Relaxed structures: MnFeNi

In MnFeNi, every Ni atom was replaced by Co, Pd or Pt. Each began in the structure of MnFeNi, and the atoms and the lattice relaxed within its symmetry.

MnFePd (I4mm), held on the lattice of MnFeNi, spin-polarized, relaxed in PBE:
{"group": "I4mm", "cell": {"a": 2.501, "c": 10.767}, "sites": [["Fe", "2a", 0, 0, 0.0117], ["Mn", "2a", 0, 0, 0.6552], ["Pd", "2a", 0, 0, 0.3331]]}
